Tetragonal Al4Ge from first principles

Al4Ge was derived from Al4Si (I4/m) by replacing Si by Ge.

Our DFT code relaxed the cell in r2SCAN, with our DFT code's soft PAW datasets, plane waves to 500 eV, Gaussian smearing of 0.1 eV. A copy was also relaxed with the hybrid HSE06 (our DFT code), PBEsol (our DFT code) and the machine-learned potential MACE-MPA-0.

Computing times, on virtual CPUs of a shared AMD EPYC server
Method | k-points | One run
r2SCAN (our DFT code) | 10×10×10 | 32 s on 1 CPU
PBEsol (our DFT code) | 10×10×10 | 33 s on 1 CPU
mBEEF (VASP) | 10×10×10 | not given
TPSS (VASP) | 10×10×10 | not given
HSE06 (our DFT code) | 8×8×8 | 44 s on 4 CPUs
MACE-MPA-0 | n/a | under 1 s on 1 CPU
One run is the wall time to compute the 5-atom cell from scratch, at fixed geometry with those k-points, plus any analysis of its bands, orbitals and charges, which differs between methods.

HSE06 tends to make a metal's bands too wide and its moments too large, so a GGA is often nearer to measurement. The density of states is a broadened average over interpolated bands, and can be 20% or more from the value at the Fermi level itself.

The crystal is tetragonal (I4/m). Its primitive cell in POSCAR format:
Al4Ge
1.0
-3.1838 3.1838 2.0131
3.1838 -3.1838 2.0131
3.1838 3.1838 -2.0131
Al Ge
4 1
Direct
0.1977 0.4013 0.599
0.8023 0.5987 0.401
0.5987 0.1977 0.7963
0.4013 0.8023 0.2037
0 0 0

At 0 K, r2SCAN finds no imaginary vibration at the zone centre. In r2SCAN it is unstable against its elements.

Property | Method and value
Formation energy (eV/atom) | r2SCAN gives 0.123, HSE06 gives 0.106, PBEsol gives 0.052, MACE-MPA-0 gives 0.066
Volume per atom (Å³) | r2SCAN gives 16.33, HSE06 gives 16.67, PBEsol gives 16.55, MACE-MPA-0 gives 16.78
Bulk modulus (GPa) | MACE-MPA-0 gives 73
Density of states at E_F (states/eV per atom) | r2SCAN gives 0.37, HSE06 gives 0.38, PBEsol gives 0.40
Highest phonon at Γ (cm⁻¹) | r2SCAN gives 303, PBEsol gives 284, MACE-MPA-0 gives 236

It has no band gap in r2SCAN, and the states at the Fermi level are mainly Al p and Al s. It has none in HSE06 either.